Relaxed structures from a DFT study of interstitial Ru in InN (P63mc)

They can include metastable forms and reference structures, such as a clean host or a free molecule. Learned potentials proposed many of the starting structures, and made any amorphous part.

A periodic cell (In36N36Ru, charge +2), relaxed in DD-RSH-CAM:
73
Lattice="10.6423 0 0 5.3212 9.2165 0 0 0 11.4437" pbc="T T T"
In 3.544 2.046 0.01
In 7.106 2.043 0.01
In 5.323 5.133 0.01
Ru 5.323 9.214 0.85
N 10.649 1.951 2.071
N 8.866 5.118 2.147
N 12.42 5.116 2.146
N 7.013 8.245 2.072
N 10.643 8.195 2.143
N 14.276 8.242 2.061
N 3.565 2.056 2.165
N 7.083 2.055 2.165
N 5.323 5.103 2.165
In 10.642 4.074 2.825
In 8.851 7.178 2.825
In 12.434 7.178 2.821
In 5.322 1.034 2.865
In 1.831 1.057 2.9
In 8.818 1.054 2.897
In 3.558 4.09 2.865
In 7.086 4.089 2.866
In 5.322 7.107 2.898
N 1.783 1.03 5.048
N 5.327 1.044 5.025
N 8.872 1.029 5.046
N 3.567 4.093 5.026
N 7.087 4.092 5.027
N 10.648 4.077 4.979
N 5.326 7.168 5.046
N 8.854 7.183 4.978
N 12.44 7.183 4.976
In 12.429 5.12 5.65
In 10.647 8.206 5.649
In 10.648 2.046 5.729
In 3.556 2.054 5.743
In 7.098 2.053 5.744
In 5.327 5.121 5.744
In 8.866 5.12 5.651
In 7.094 8.2 5.727
In 14.2 8.199 5.729
N 8.848 5.106 7.814
N 12.43 5.104 7.812
N 10.638 8.208 7.811
N 3.532 2.036 7.921
N 7.107 2.035 7.923
N 10.64 2.045 7.914
N 5.319 5.133 7.923
N 7.093 8.188 7.912
N 14.185 8.187 7.915
In 10.639 4.132 8.461
In 8.899 7.144 8.46
In 12.376 7.143 8.458
In 1.761 1.013 8.6
In 5.319 1.016 8.567
In 8.878 1.013 8.601
In 3.542 4.095 8.568
In 7.095 4.094 8.57
In 5.319 7.179 8.599
N 10.642 4.246 10.631
N 8.999 7.089 10.631
N 12.287 7.091 10.628
N 5.324 1.027 10.743
N 3.553 4.095 10.744
N 7.093 4.094 10.746
N 1.701 0.979 10.845
N 8.948 0.977 10.842
N 5.322 7.261 10.842
In 10.648 2.314 11.281
In 7.331 8.063 11.282
In 13.96 8.059 11.269
In 8.854 5.109 11.429
In 12.434 5.111 11.427
In 10.645 8.211 11.424

A periodic cell (In36N36Ru, charge +1, net moment 1 μB), relaxed in DD-RSH-CAM:
73
Lattice="10.6423 0 0 5.3212 9.2165 0 0 0 11.4437" pbc="T T T"
In 3.545 2.045 0.008
In 7.102 2.045 0.007
In 5.322 5.131 0.009
Ru 5.321 9.213 0.846
N 10.647 1.948 2.067
N 8.867 5.114 2.147
N 12.425 5.115 2.148
N 7.015 8.245 2.064
N 10.645 8.198 2.147
N 14.276 8.241 2.061
N 3.567 2.057 2.163
N 7.084 2.057 2.161
N 5.324 5.106 2.162
In 10.645 4.074 2.826
In 8.854 7.175 2.825
In 12.433 7.176 2.827
In 5.325 1.037 2.865
In 1.832 1.055 2.895
In 8.814 1.053 2.896
In 3.564 4.089 2.867
In 7.084 4.089 2.865
In 5.324 7.108 2.896
N 1.782 1.029 5.043
N 5.325 1.046 5.025
N 8.872 1.027 5.044
N 3.569 4.09 5.027
N 7.082 4.09 5.025
N 10.648 4.074 4.981
N 5.325 7.17 5.043
N 8.853 7.182 4.98
N 12.439 7.182 4.982
In 8.864 5.117 5.644
In 12.431 5.117 5.646
In 10.646 8.207 5.647
In 10.648 2.041 5.733
In 3.554 2.052 5.744
In 7.099 2.053 5.741
In 5.327 5.124 5.745
In 7.093 8.201 5.729
In 14.201 8.199 5.734
N 8.851 5.107 7.807
N 12.428 5.107 7.808
N 10.639 8.207 7.809
N 3.534 2.038 7.922
N 7.106 2.038 7.92
N 10.641 2.046 7.919
N 5.319 5.136 7.925
N 7.096 8.189 7.915
N 14.184 8.188 7.921
In 10.638 4.135 8.465
In 8.902 7.142 8.463
In 12.374 7.142 8.465
In 1.764 1.015 8.604
In 5.319 1.015 8.565
In 8.875 1.017 8.604
In 3.539 4.097 8.566
In 7.097 4.096 8.567
In 5.321 7.18 8.602
N 10.64 4.247 10.632
N 9.001 7.088 10.629
N 12.289 7.092 10.632
N 5.322 1.022 10.741
N 3.548 4.098 10.742
N 7.093 4.097 10.742
N 8.95 0.975 10.846
N 5.322 7.269 10.848
N 1.695 0.975 10.85
In 10.646 2.317 11.28
In 7.339 8.059 11.282
In 13.957 8.061 11.274
In 8.854 5.111 11.428
In 12.431 5.112 11.428
In 10.644 8.207 11.426

A periodic cell (In36N36Ru, net moment 2 μB), relaxed in DD-RSH-CAM:
73
Lattice="10.6423 0 0 5.3212 9.2165 0 0 0 11.4437" pbc="T T T"
Ru 0.591 0.233 1.865
N 7.048 7.893 1.974
N 7.125 2.053 2.143
N 10.52 2.076 2.069
N 3.751 2.176 2.136
N 5.338 5.122 2.141
N 8.873 5.103 2.132
N 12.388 5.074 2.145
N 14.046 8.115 2.142
N 10.582 8.199 2.141
In 5.406 1.018 2.834
In 7.098 4.094 2.825
In 10.611 4.074 2.818
In 3.581 4.184 2.836
In 8.839 7.138 2.812
In 12.309 7.114 2.836
In 8.791 0.959 2.893
In 5.199 7.095 2.908
In 2.207 1.355 3.245
N 5.351 1.03 5.004
N 8.867 1.017 5.044
N 3.563 4.126 5.008
N 7.101 4.099 4.996
N 10.645 4.089 4.988
N 8.857 7.182 4.983
N 12.387 7.154 5.004
N 5.309 7.17 5.056
N 1.882 1.109 5.294
In 7.114 2.064 5.719
In 10.624 2.063 5.722
In 5.345 5.125 5.719
In 8.872 5.126 5.675
In 12.416 5.113 5.705
In 7.093 8.194 5.699
In 10.633 8.204 5.697
In 14.155 8.181 5.703
In 3.703 2.142 5.838
N 8.868 5.115 7.836
N 3.618 2.091 7.946
N 7.095 2.056 7.876
N 10.628 2.055 7.874
N 5.329 5.108 7.869
N 12.423 5.114 7.867
N 7.095 8.182 7.858
N 10.644 8.206 7.858
N 14.163 8.184 7.852
In 1.805 1.046 8.452
In 8.859 1.01 8.536
In 10.639 4.106 8.541
In 5.299 7.165 8.508
In 8.88 7.159 8.516
In 5.353 1.017 8.61
In 3.556 4.129 8.614
In 7.101 4.099 8.568
In 12.402 7.162 8.562
N 1.837 1.061 10.594
N 8.862 1.016 10.687
N 7.103 4.102 10.733
N 10.649 4.116 10.701
N 5.297 7.16 10.652
N 8.909 7.151 10.672
N 12.413 7.168 10.722
N 5.345 1.028 10.766
N 3.562 4.116 10.768
In 7.118 8.183 11.212
In 10.665 2.053 11.275
In 3.553 2.052 11.416
In 7.127 2.054 11.423
In 8.876 5.124 11.41
In 12.419 5.127 11.416
In 5.342 5.152 11.42
In 10.647 8.194 11.413
In 14.198 8.192 11.415

A periodic cell (In36N36Ru, charge +1, net moment 3 μB), relaxed in DD-RSH-CAM:
73
Lattice="10.6423 0 0 5.3212 9.2165 0 0 0 11.4437" pbc="T T T"
Ru 0.386 0.162 1.819
N 10.496 2.083 2.045
N 7.035 7.938 1.991
N 3.623 2.095 2.146
N 7.062 2.062 2.133
N 5.322 5.061 2.127
N 8.873 5.112 2.13
N 12.417 5.119 2.14
N 10.639 8.193 2.138
N 14.239 8.214 2.15
In 5.347 1.017 2.841
In 3.559 4.127 2.838
In 7.106 4.094 2.827
In 10.631 4.11 2.811
In 8.87 7.148 2.804
In 12.411 7.167 2.822
In 8.723 1.066 2.953
In 5.273 6.985 2.965
In 2.06 1.274 3.224
N 5.341 1.036 5.005
N 3.566 4.111 5.005
N 7.108 4.102 4.994
N 10.659 4.099 4.979
N 8.874 7.189 4.972
N 12.425 7.176 4.982
N 8.862 1.042 5.074
N 5.332 7.151 5.081
N 1.849 1.086 5.274
In 7.09 2.075 5.74
In 10.625 2.087 5.749
In 5.344 5.097 5.741
In 8.879 5.133 5.671
In 12.431 5.131 5.691
In 7.115 8.179 5.728
In 10.655 8.204 5.686
In 14.183 8.193 5.708
In 3.667 2.119 5.827
N 8.872 5.119 7.832
N 3.6 2.076 7.942
N 7.088 2.059 7.886
N 10.636 2.065 7.896
N 5.33 5.098 7.881
N 12.434 5.127 7.855
N 7.108 8.181 7.88
N 10.659 8.203 7.85
N 14.182 8.19 7.854
In 1.799 1.039 8.49
In 8.856 1.018 8.528
In 10.65 4.127 8.532
In 5.309 7.155 8.506
In 8.9 7.158 8.518
In 5.345 1.016 8.601
In 3.553 4.119 8.603
In 7.111 4.102 8.57
In 12.419 7.17 8.555
N 1.813 1.043 10.643
N 8.856 1.026 10.679
N 7.113 4.103 10.734
N 10.661 4.138 10.695
N 5.307 7.144 10.652
N 8.921 7.155 10.681
N 12.435 7.18 10.727
N 5.337 1.029 10.76
N 3.559 4.103 10.761
In 10.643 2.082 11.244
In 7.122 8.157 11.209
In 3.547 2.046 11.402
In 7.116 2.055 11.408
In 5.34 5.133 11.403
In 8.881 5.126 11.406
In 12.433 5.136 11.408
In 10.662 8.198 11.406
In 14.216 8.201 11.375

A periodic cell (In36N36Ru, charge +2, net moment 2 μB), relaxed in DD-RSH-CAM:
73
Lattice="10.6423 0 0 5.3212 9.2165 0 0 0 11.4437" pbc="T T T"
Ru 10.583 0.262 1.898
N 10.662 2.092 2.031
N 3.585 2.064 2.146
N 6.979 8.221 2.123
N 14.311 8.195 2.113
N 7.057 2.054 2.152
N 5.327 5.059 2.152
N 8.857 5.121 2.152
N 12.432 5.125 2.151
N 10.638 8.187 2.159
In 5.311 1.019 2.849
In 10.643 4.154 2.839
In 8.864 7.153 2.835
In 12.412 7.154 2.833
In 3.548 4.093 2.861
In 7.1 4.087 2.862
In 5.338 6.966 3.013
In 2.055 1.042 3.107
In 8.542 1.025 3.164
N 5.327 1.024 5.011
N 3.557 4.095 5.019
N 7.098 4.092 5.023
N 10.646 4.085 4.99
N 8.87 7.171 4.989
N 12.429 7.174 4.986
N 5.329 7.136 5.112
N 1.816 1.026 5.175
N 8.826 1.024 5.217
In 10.651 2.068 5.75
In 8.87 5.119 5.705
In 12.425 5.119 5.701
In 10.648 8.195 5.707
In 3.608 2.082 5.792
In 7.03 2.089 5.814
In 5.327 5.078 5.775
In 14.184 8.144 5.776
In 7.117 8.157 5.764
N 3.577 2.057 7.919
N 7.059 2.059 7.936
N 10.644 2.052 7.904
N 5.323 5.09 7.914
N 8.859 5.116 7.865
N 12.425 5.115 7.86
N 7.105 8.165 7.902
N 10.642 8.191 7.87
N 14.183 8.16 7.914
In 1.8 1.013 8.509
In 8.844 1.015 8.503
In 10.642 4.121 8.536
In 5.316 1.005 8.619
In 3.541 4.097 8.603
In 7.101 4.099 8.612
In 5.328 7.14 8.555
In 8.886 7.152 8.572
In 12.395 7.15 8.569
N 1.819 1.023 10.663
N 8.844 1.026 10.657
N 10.65 4.128 10.708
N 5.336 7.144 10.712
N 8.884 7.162 10.744
N 12.412 7.162 10.743
N 5.33 1.019 10.78
N 3.554 4.097 10.766
N 7.106 4.092 10.774
In 10.654 2.057 11.17
In 7.103 8.195 11.329
In 14.199 8.188 11.296
In 3.546 2.045 11.407
In 7.116 2.037 11.41
In 5.33 5.119 11.423
In 8.874 5.12 11.42
In 12.427 5.119 11.417
In 10.648 8.191 11.423

A periodic cell (In36N36Ru, charge +3, net moment 3 μB), relaxed in DD-RSH-CAM:
73
Lattice="10.6423 0 0 5.3212 9.2165 0 0 0 11.4437" pbc="T T T"
In 8.831 5.145 0.014
In 12.399 5.146 0.018
In 10.615 8.234 0.015
N 3.534 2.083 2.149
N 7.021 2.094 2.129
N 10.613 2.101 2.103
N 5.287 5.103 2.137
N 7.087 8.2 2.108
N 14.147 8.208 2.125
N 8.834 5.141 2.176
N 12.389 5.146 2.18
N 10.614 8.22 2.179
In 1.762 1.057 2.639
In 8.799 1.083 2.596
In 5.3 7.147 2.626
In 5.285 1.04 2.832
In 3.506 4.122 2.834
In 7.069 4.125 2.833
In 10.611 4.124 2.818
In 8.842 7.19 2.82
In 12.387 7.195 2.823
Ru 10.545 0.028 4.601
N 1.593 0.952 4.995
N 5.292 1.047 5.01
N 8.925 1.037 4.963
N 3.516 4.125 5.012
N 7.075 4.13 5.006
N 10.618 4.175 4.995
N 8.886 7.171 4.996
N 12.35 7.174 5.001
N 5.32 7.302 4.974
In 3.555 2.095 5.71
In 7.046 2.104 5.702
In 5.307 5.117 5.7
In 8.842 5.149 5.718
In 12.389 5.152 5.719
In 10.615 8.221 5.72
In 7.286 8.103 5.931
In 10.645 2.342 5.953
In 13.946 8.072 5.962
N 3.499 2.066 7.844
N 7.064 2.068 7.847
N 5.283 5.152 7.845
N 8.837 5.146 7.874
N 12.378 5.148 7.875
N 10.609 8.212 7.875
N 10.608 2.1 8.014
N 7.082 8.201 8.001
N 14.135 8.204 8.02
In 5.284 1.041 8.559
In 1.762 1.056 8.624
In 8.805 1.067 8.626
In 3.506 4.123 8.562
In 7.064 4.124 8.558
In 10.606 4.184 8.649
In 5.292 7.16 8.627
In 8.883 7.163 8.643
In 12.328 7.163 8.654
N 5.288 1.046 10.717
N 3.512 4.126 10.72
N 7.073 4.132 10.715
N 1.758 1.058 10.77
N 8.829 1.063 10.777
N 10.616 4.158 10.778
N 5.296 7.182 10.775
N 8.868 7.184 10.774
N 12.369 7.187 10.783
In 3.541 2.091 11.408
In 7.034 2.097 11.393
In 10.62 2.105 11.375
In 5.293 5.116 11.401
In 7.091 8.21 11.381
In 14.148 8.211 11.385

A periodic cell (In36N36Ru, charge +3, net moment 1 μB), relaxed in HSE06:
73
Lattice="10.6423 0 0 5.3212 9.2165 0 0 0 11.4437" pbc="T T T"
Ru 5.368 9.05 1.879
N 10.676 1.839 2.069
N 3.615 2.036 2.129
N 7.091 2.039 2.132
N 5.354 5.044 2.125
N 8.895 5.08 2.144
N 12.453 5.079 2.143
N 7.031 8.236 2.057
N 10.673 8.174 2.141
N 14.324 8.223 2.068
In 3.581 4.056 2.847
In 10.672 4.102 2.847
In 8.945 7.11 2.845
In 12.4 7.112 2.846
In 5.352 0.999 2.857
In 7.124 4.063 2.853
In 1.992 1.19 3.095
In 8.711 1.176 3.088
In 5.314 6.81 3.178
N 5.355 1.003 5.008
N 3.586 4.073 5.003
N 7.125 4.071 5.008
N 10.676 4.065 4.984
N 8.884 7.153 4.981
N 12.463 7.152 4.982
N 8.878 1.023 5.149
N 1.83 1.024 5.153
N 5.35 7.104 5.209
In 8.894 5.094 5.701
In 12.46 5.094 5.702
In 10.675 8.178 5.698
In 3.638 2.057 5.784
In 7.075 2.055 5.786
In 10.674 2.06 5.773
In 5.356 5.007 5.812
In 7.155 8.169 5.77
In 14.19 8.172 5.776
N 3.602 2.037 7.91
N 7.098 2.036 7.913
N 10.668 2.042 7.905
N 5.349 5.054 7.927
N 8.893 5.092 7.858
N 12.447 5.09 7.859
N 7.137 8.165 7.909
N 10.668 8.168 7.854
N 14.199 8.165 7.913
In 1.817 1.02 8.512
In 8.88 1.018 8.522
In 5.347 7.117 8.495
In 8.919 7.128 8.546
In 12.418 7.128 8.548
In 5.349 0.987 8.591
In 3.562 4.072 8.602
In 7.136 4.072 8.602
In 10.669 4.095 8.557
N 1.831 1.03 10.67
N 8.884 1.026 10.681
N 10.676 4.096 10.734
N 5.355 7.116 10.655
N 8.921 7.137 10.728
N 12.431 7.137 10.729
N 5.358 1 10.755
N 3.58 4.077 10.763
N 7.133 4.075 10.763
In 7.133 8.178 11.176
In 14.218 8.172 11.19
In 10.68 2.035 11.262
In 3.583 2.025 11.391
In 7.131 2.026 11.394
In 5.357 5.107 11.384
In 8.899 5.096 11.408
In 12.455 5.095 11.405
In 10.676 8.18 11.404

A periodic cell (In36N36Ru, charge +3, net moment 1 μB), relaxed in DD-RSH-CAM:
73
Lattice="10.6423 0 0 5.3212 9.2165 0 0 0 11.4437" pbc="T T T"
Ru 5.368 9.052 1.875
N 10.675 1.836 2.071
N 3.615 2.036 2.129
N 7.09 2.04 2.131
N 5.354 5.043 2.124
N 8.893 5.08 2.144
N 12.455 5.079 2.143
N 7.024 8.238 2.063
N 10.673 8.175 2.141
N 14.33 8.227 2.073
In 3.582 4.056 2.846
In 10.672 4.103 2.846
In 8.946 7.11 2.845
In 12.399 7.111 2.846
In 5.352 1 2.857
In 7.123 4.063 2.852
In 1.99 1.188 3.094
In 8.712 1.175 3.088
In 5.314 6.815 3.172
N 5.356 1.004 5.009
N 3.586 4.073 5.003
N 7.125 4.072 5.008
N 10.676 4.065 4.984
N 8.884 7.154 4.982
N 12.464 7.153 4.983
N 1.83 1.024 5.155
N 8.878 1.024 5.151
N 5.35 7.106 5.206
In 8.894 5.095 5.7
In 12.46 5.094 5.7
In 10.675 8.178 5.697
In 3.637 2.057 5.784
In 7.075 2.055 5.786
In 10.674 2.06 5.773
In 5.356 5.01 5.81
In 7.155 8.17 5.77
In 14.19 8.172 5.777
N 3.601 2.037 7.91
N 7.098 2.036 7.914
N 10.668 2.042 7.906
N 5.349 5.054 7.927
N 8.893 5.091 7.858
N 12.446 5.09 7.859
N 7.136 8.164 7.911
N 10.668 8.168 7.854
N 14.199 8.165 7.915
In 1.817 1.019 8.513
In 8.88 1.017 8.523
In 5.347 7.116 8.496
In 8.919 7.128 8.546
In 12.418 7.128 8.548
In 5.348 0.987 8.59
In 3.563 4.072 8.601
In 7.136 4.072 8.601
In 10.669 4.094 8.556
N 1.832 1.03 10.672
N 8.884 1.025 10.683
N 10.677 4.095 10.735
N 5.355 7.115 10.656
N 8.922 7.136 10.729
N 12.43 7.136 10.729
N 5.358 0.999 10.754
N 3.58 4.077 10.762
N 7.134 4.075 10.763
In 7.133 8.176 11.178
In 14.218 8.17 11.19
In 10.68 2.034 11.262
In 3.583 2.025 11.391
In 7.131 2.026 11.394
In 5.357 5.106 11.383
In 8.899 5.095 11.408
In 12.455 5.095 11.405
In 10.676 8.18 11.404
